Relaxed structures: SiS2

In SiS2, a fraction x of the Si atoms was replaced by Zr. Every composition used one cell of 12 atoms with 4 of these sites, and the atoms and the lattice relaxed.

SiS2 (P-3m1), relaxed in LDA (CP2K):
{"group": "P-3m1", "cell": {"a": 3.246, "c": 5.673}, "sites": [["S", "2d", "1/3", "2/3", 0.2316], ["Si", "1a", 0, 0, 0]]}

ZrSi3S8 (P-3m1), relaxed in rVV10 (our DFT code):
{"group": "P-3m1", "cell": {"a": 6.883, "c": 5.815}, "sites": [["S", "2d", "1/3", "2/3", 0.7772], ["S", "6i", 0.1778, 0.3556, 0.2402], ["Si", "3e", 0, 0.5, 0], ["Zr", "1a", 0, 0, 0]]}

ZrSi3S8 (P-3m1), relaxed in r2SCAN+rVV10 (our DFT code):
{"group": "P-3m1", "cell": {"a": 6.793, "c": 5.866}, "sites": [["S", "2d", "1/3", "2/3", 0.7819], ["S", "6i", 0.1784, 0.3568, 0.2352], ["Si", "3e", 0, 0.5, 0], ["Zr", "1a", 0, 0, 0]]}

ZrSi3S8 (P-3m1), relaxed in LDA (CP2K):
{"group": "P-3m1", "cell": {"a": 6.697, "c": 5.624}, "sites": [["S", "2d", "1/3", "2/3", 0.2271], ["S", "6i", 0.1778, 0.3557, 0.7543], ["Si", "3e", 0, 0.5, 0], ["Zr", "1a", 0, 0, 0]]}

ZrSiS4 (P2/m), relaxed in r2SCAN+D3(BJ) (our DFT code):
{"group": "P2/m", "cell": {"a": 5.801, "b": 3.445, "c": 6.17, "beta": 90.84}, "sites": [["S", "2m", 0.245, 0, 0.6944], ["S", "2n", 0.2284, 0.5, 0.1441], ["Si", "1a", 0, 0, 0], ["Zr", "1f", 0, 0.5, 0.5]]}

ZrSiS4 (P2/m), relaxed in rVV10 (our DFT code):
{"group": "P2/m", "cell": {"a": 5.76, "b": 3.487, "c": 6.268, "beta": 91.36}, "sites": [["S", "2m", 0.2504, 0, 0.6934], ["S", "2n", 0.2329, 0.5, 0.1471], ["Si", "1a", 0, 0, 0], ["Zr", "1f", 0, 0.5, 0.5]]}

ZrSiS4 (P2/m), relaxed in r2SCAN+rVV10 (our DFT code):
{"group": "P2/m", "cell": {"a": 5.836, "b": 3.449, "c": 6.178, "beta": 90.81}, "sites": [["S", "2m", 0.2441, 0, 0.694], ["S", "2n", 0.2276, 0.5, 0.144], ["Si", "1a", 0, 0, 0], ["Zr", "1f", 0, 0.5, 0.5]]}

ZrSiS4 (P2/m), relaxed in LDA (CP2K):
{"group": "P2/m", "cell": {"a": 5.499, "b": 3.385, "c": 6.124, "beta": 91.75}, "sites": [["S", "2m", 0.2584, 0, 0.6977], ["S", "2n", 0.2397, 0.5, 0.1502], ["Si", "1a", 0, 0, 0], ["Zr", "1f", 0, 0.5, 0.5]]}

Zr3SiS8 (P-3m1), relaxed in rVV10 (our DFT code):
{"group": "P-3m1", "cell": {"a": 7.288, "c": 5.745}, "sites": [["S", "2d", "1/3", "2/3", 0.259], ["S", "6i", 0.1545, 0.309, 0.7584], ["Si", "1a", 0, 0, 0], ["Zr", "3e", 0, 0.5, 0]]}

Zr3SiS8 (P-3m1), relaxed in r2SCAN+rVV10 (our DFT code):
{"group": "P-3m1", "cell": {"a": 7.213, "c": 5.798}, "sites": [["S", "2d", "1/3", "2/3", 0.7463], ["S", "6i", 0.1534, 0.3069, 0.237], ["Si", "1a", 0, 0, 0], ["Zr", "3e", 0, 0.5, 0]]}

Zr3SiS8 (P-3m1), relaxed in LDA (CP2K):
{"group": "P-3m1", "cell": {"a": 7.084, "c": 5.521}, "sites": [["S", "2d", "1/3", "2/3", 0.7328], ["S", "6i", 0.1542, 0.3083, 0.2479], ["Si", "1a", 0, 0, 0], ["Zr", "3e", 0, 0.5, 0]]}

ZrS2 (P-3m1), relaxed in rVV10 (our DFT code):
{"group": "P-3m1", "cell": {"a": 3.702, "c": 5.831}, "sites": [["S", "2d", "1/3", "2/3", 0.2503], ["Zr", "1a", 0, 0, 0]]}

ZrS2 (P-3m1), relaxed in r2SCAN+rVV10 (our DFT code):
{"group": "P-3m1", "cell": {"a": 3.675, "c": 5.861}, "sites": [["S", "2d", "1/3", "2/3", 0.2461], ["Zr", "1a", 0, 0, 0]]}
